Relaxed structures: YVO4

The amount of Ce in YVO4 was varied, by putting it in place of one Y atom in cells of 48 and 24 atoms. In each cell the atoms and the lattice relaxed.

Ce substituting for Y in YVO4 (I41/a), 12.5% Ce, spin-polarized, relaxed in PBEsol:
{"group": "I-4", "cell": {"a": 7.099, "c": 22.348}, "sites": [["Ce", "2d", 0, 0.5, 0.75], ["O", "8g", 0.0482, 0.1964, 0.0836], ["O", "8g", 0.049, 0.1953, 0.5841], ["O", "8g", 0.0505, 0.7005, 0.836], ["O", "8g", 0.0516, 0.6927, 0.3354], ["O", "8g", 0.053, 0.2998, 0.4597], ["O", "8g", 0.0536, 0.3002, 0.9595], ["O", "8g", 0.0557, 0.8039, 0.7078], ["O", "8g", 0.0578, 0.7997, 0.2105], ["V", "4e", 0, 0, 0.2502], ["V", "4f", 0, 0.5, 0.5002], ["V", "8g", 0.2487, 0.749, 0.3765], ["Y", "2a", 0, 0, 0], ["Y", "2b", 0, 0, 0.5], ["Y", "2c", 0, 0.5, 0.25], ["Y", "8g", 0.2483, 0.7485, 0.1241]]}

Ce substituting for Y in YVO4 (I41/a), 12.5% Ce, spin-polarized, relaxed in r2SCAN:
{"group": "I-4", "cell": {"a": 7.134, "c": 22.545}, "sites": [["Ce", "2d", 0, 0.5, 0.75], ["O", "8g", 0.0485, 0.1966, 0.0834], ["O", "8g", 0.0503, 0.1949, 0.5841], ["O", "8g", 0.0523, 0.7016, 0.8372], ["O", "8g", 0.053, 0.3008, 0.4601], ["O", "8g", 0.0536, 0.6913, 0.3361], ["O", "8g", 0.0536, 0.3016, 0.9599], ["O", "8g", 0.0566, 0.8079, 0.7075], ["O", "8g", 0.0591, 0.801, 0.211], ["V", "4e", 0, 0, 0.2504], ["V", "4f", 0, 0.5, 0.5001], ["V", "8g", 0.2484, 0.2514, 0.1229], ["Y", "2a", 0, 0, 0], ["Y", "2b", 0, 0, 0.5], ["Y", "2c", 0, 0.5, 0.25], ["Y", "8g", 0.2481, 0.2516, 0.3761]]}
